Monoclinic TiPdPtNiSi4 from first principles

TiPdPtNiSi4 was derived from TiPt2NiSi4 (Pm; itself made from PtSi by substitution) by making a 1 + 1 superlattice of Pt and Pd (001) planes (on the ordered crystal's own axes).

Structure relaxed by PBE in the program VASP. Also run on that structure: rSCAN (VASP). Relaxed separately: the machine-learned potential MACE-MPA-0.

Computing times, on virtual CPUs of a shared server
Method | k-points | One run
PBE (VASP) | 10×7×6 | 4 min on 2 CPUs
rSCAN (VASP) | 10×7×6 | 5 min on 6 CPUs
MACE-MPA-0 | n/a | under 1 s on 1 CPU
One run is the wall time to compute the 8-atom cell from scratch, at fixed geometry with those k-points, plus any analysis of its bands, orbitals and charges, which differs between methods.

The density of states is a broadened average over interpolated bands, and can be 20% or more from the value at the Fermi level itself. The properties listed below are for a state with no moment on Ni. A review of the runs doubts the density of states, as the average over energy may be far from the value at the Fermi level itself, and can even change the other way.

The crystal is monoclinic, Pm (No. 6), with a = 5.515 Å, b = 3.495 Å, c = 6.136 Å, β = 90.9°. Its sites are Si 1a (0.316, 0, 0.943), 1b (0.682, 1/2, 0.083), 1a (0.848, 0, 0.560), 1b (0.161, 1/2, 0.404); Ti 1b (0.508, 1/2, 0.693); Ni 1a (0.989, 0, 0.195); Pd 1a (0.494, 0, 0.319); Pt 1b (0.002, 1/2, 0.803).

At 0 K, MACE-MPA-0 finds no imaginary vibration in a supercell of 16 atoms.

Property | Method and value
Formation energy (eV/atom) | PBE gives −0.491, MACE-MPA-0 gives −0.516
Volume per atom (Å³) | PBE gives 14.79, MACE-MPA-0 gives 14.49
Bulk modulus (GPa) | MACE-MPA-0 gives 146
Density of states within 0.4 eV of E_F (states/eV per atom) | PBE gives 0.54, rSCAN gives 0.47

It has no band gap in PBE.